Relaxed structures: Li2InPb

In Li2InPb, every Pb atom was replaced by Cd or Sn. Each began in the structure of Li2InPb, and the atoms and the lattice relaxed within its symmetry.

Li2InPb (Fm-3m), unstable to distortion according to a learned potential, relaxed in AM05 (Quantum ESPRESSO):
{"group": "Fm-3m", "cell": {"a": 6.855}, "sites": [["In", "4b", 0, 0, 0.5], ["Li", "8c", 0.25, 0.25, 0.25], ["Pb", "4a", 0, 0, 0]]}

Li2InCd (Fm-3m), relaxed in PBEsol (VASP):
{"group": "Fm-3m", "cell": {"a": 6.585}, "sites": [["Cd", "4a", 0, 0, 0], ["In", "4b", 0, 0, 0.5], ["Li", "8c", 0.25, 0.25, 0.25]]}

Li2InCd (Fm-3m), relaxed in r2SCAN (VASP):
{"group": "Fm-3m", "cell": {"a": 6.646}, "sites": [["Cd", "4a", 0, 0, 0], ["In", "4b", 0, 0, 0.5], ["Li", "8c", 0.25, 0.25, 0.25]]}

Li2InSn (Fm-3m), unstable to distortion according to a learned potential, relaxed in PBEsol (VASP):
{"group": "Fm-3m", "cell": {"a": 6.729}, "sites": [["In", "4b", 0, 0, 0.5], ["Li", "8c", 0.25, 0.25, 0.25], ["Sn", "4a", 0, 0, 0]]}

Li2InSn (Fm-3m), unstable to distortion according to a learned potential, relaxed in AM05 (Quantum ESPRESSO):
{"group": "Fm-3m", "cell": {"a": 6.729}, "sites": [["In", "4b", 0, 0, 0.5], ["Li", "8c", 0.25, 0.25, 0.25], ["Sn", "4a", 0, 0, 0]]}

Li2InSn (Fm-3m), unstable to distortion according to a learned potential, relaxed in r2SCAN (VASP):
{"group": "Fm-3m", "cell": {"a": 6.766}, "sites": [["In", "4b", 0, 0, 0.5], ["Li", "8c", 0.25, 0.25, 0.25], ["Sn", "4a", 0, 0, 0]]}

Li2InSn (Fm-3m), held on the lattice of Li2InPb, relaxed in PBEsol (VASP):
{"group": "Fm-3m", "cell": {"a": 6.848}, "sites": [["In", "4b", 0, 0, 0.5], ["Li", "8c", 0.25, 0.25, 0.25], ["Sn", "4a", 0, 0, 0]]}

Li2InSn (Fm-3m), held on the lattice of Li2InPb, relaxed in r2SCAN (VASP):
{"group": "Fm-3m", "cell": {"a": 6.912}, "sites": [["In", "4b", 0, 0, 0.5], ["Li", "8c", 0.25, 0.25, 0.25], ["Sn", "4a", 0, 0, 0]]}
